Crystal record: CsGdZnSe3 (Cmcm)

The starting structure is Crystallography Open Database 4320317.

VASP relaxed the atoms and the lattice in PBE+U, with PBE PAW potentials (Zn, Se, Cs_sv, Gd), a 520 eV cutoff, Gaussian smearing of 0.05 eV, U = 6 eV on Gd f and 3×3×2 k-points along the computed cell's own vectors. The spins are collinear and spin–orbit coupling is left out, so no moment has an orbital part. An atom's moment is the part within a sphere round it, so the atoms' moments needn't add up to the cell's. In a test, a search of spin orders like the one below ended with antiparallel spins for three in four known antiferromagnets, and with parallel ones for seven in eight ferromagnets.

Computing times, on virtual CPUs of a shared server
Method | k-points | Work | Runs | Total CPU time
PBE+U (VASP) | 3×3×2 | 1 cell of 24 atoms, relaxed | 7 | 18 h
A total includes any relaxation, mostly from another method's geometry, and further runs for band edges, spin states, other properties or references, whose cells and meshes can differ.

The PBE+U formation energy is against the pure elements, each relaxed by the same method. It includes the fitted corrections of Wang et al. (2021) that the Materials Project uses: −0.472 eV for each Se. In a test on known compounds, such values lay typically 0.05 eV per atom from measured enthalpies, and over 0.18 in one case of ten. It doesn't show whether the crystal is stable against other compounds.

Net spin moment of the 24-atom cell: PBE+U gives 0.00 μB
Formation energy: PBE+U gives −1.649 eV/atom
Volume: PBE+U gives 31.95 Å³ per atom

In PBE+U the state given has antiparallel spins that cancel, and a gap at the computed k-points. Its spins started with sizes of 7 μB on Gd. The cell was doubled to hold this order. The crystal was first relaxed from a start with parallel spins, and two other patterns of signs were then tried at that geometry. The lower lay 1 meV per atom of Gd below the first state, so it was relaxed in its turn and is the one given. The first had parallel spins, with a net moment of 28.00 μB for this cell. So small a difference leaves the true order open. The relaxation kept the symmetry of the atoms and their starting spins. Any distortions of under 0.02 Å were then averaged out.

The crystal is orthorhombic (Cmcm). Its 24-atom cell in extended XYZ format, in Å:
24
Lattice="2.1134 -8.1382 0 8.4537 0 0 0 0 11.1442" pbc="T T T"
Zn 6.34 -0.598 8.358
Zn 8.454 -7.54 2.786
Zn 2.113 -0.598 8.358
Zn 4.227 -7.54 2.786
Se 6.34 -1.889 6.268
Se 8.454 -6.249 0.696
Se 8.454 -6.249 4.877
Se 6.34 -1.889 10.449
Se 6.34 -7.226 8.358
Se 8.454 -0.912 2.786
Se 2.113 -1.889 6.268
Se 4.227 -6.249 0.696
Se 4.227 -6.249 4.877
Se 2.113 -1.889 10.449
Se 2.113 -7.226 8.358
Se 4.227 -0.912 2.786
Cs 8.454 -4.169 8.358
Cs 6.34 -3.969 2.786
Cs 4.227 -4.169 8.358
Cs 2.113 -3.969 2.786
Gd 0 0 5.572
Gd 0 0 0
Gd 4.227 0 5.572
Gd 4.227 0 0

Spin moments in μB, in the same order of atoms:
PBE+U: 0.00 0.00 0.00 0.00 0.00 0.00 0.00 0.00 0.00 0.00 0.00 0.00 0.00 0.00 0.00 0.00 0.00 0.00 0.00 0.00 6.87 −6.87 −6.87 6.87

The measured lattice constant a is 4.1684 Å at 153 K (Huang et al., 2001; one of 2 reports), while PBE+U gives 4.227 Å. The measured lattice constant c is 11.0089 Å at 153 K (Huang et al., 2001; one of 2 reports), while PBE+U gives 11.144 Å. The measured lattice constant b is 15.765 Å at 153 K (Huang et al., 2001; one of 2 reports), while PBE+U gives 16.276 Å.